Monoclinic LuWO4 from first principles

This crystal was modelled from LuMoO4 (C2/c) by replacing Mo by W.

Method
r2SCAN: meta-GGA DFT (VASP), gave the structure
PET-OMat-S: machine-learned potential, relaxed for itself
mTASK: meta-GGA DFT (VASP), at the r2SCAN geometry

Computing times, on virtual CPUs of a shared Intel Xeon server
Method | k-points | One run
r2SCAN (VASP) | 7×7×8 | 3.9 min on 16 CPUs
mTASK (VASP) | 7×7×8 | 7.4 min on 12 CPUs
HSE06 (VASP) | 4×4×5 | 2.6 h on 16 CPUs
PET-OMat-S | n/a | under 1 s on 1 CPU
One run is the wall time to compute the 12-atom cell from scratch, at fixed geometry with those k-points, plus any analysis of its bands, orbitals and charges, which differs between methods.

mTASK is a more strongly nonlocal form of the meta-GGA TASK, made for the gaps of low-dimensional materials. The density of states is a broadened average over interpolated bands, and can be 20% or more from the value at the Fermi level itself.

Structure
The crystal is monoclinic (C2/c). Its primitive cell in POSCAR format:
LuWO4
1.0
3.3603 -5.4164 0.0216
3.3603 5.4164 0.0216
-3.2162 0 3.8587
O W Lu
8 2 2
Direct
0.8391 0.4221 0.6238
0.1609 0.5779 0.3762
0.5779 0.1609 0.8762
0.4221 0.8391 0.1238
0.7764 0.7186 0.2253
0.2236 0.2814 0.7747
0.2814 0.2236 0.2747
0.7186 0.7764 0.7253
0.4071 0.5929 0.25
0.5929 0.4071 0.75
0.8667 0.1333 0.25
0.1333 0.8667 0.75

Stability
At 0 K, PET-OMat-S finds no imaginary vibration in a supercell of 24 atoms.

Properties
Property | Method and value
Formation energy (eV/atom) | r2SCAN gives −2.895
Volume per atom (Å³) | r2SCAN gives 11.77, PET-OMat-S gives 12.08
Bulk modulus (GPa) | PET-OMat-S gives 159
Density of states within 0.4 eV of E_F (states/eV per atom) | r2SCAN gives 0.44, mTASK gives 0.33

It has no band gap in r2SCAN, and the states at the Fermi level are mainly W d.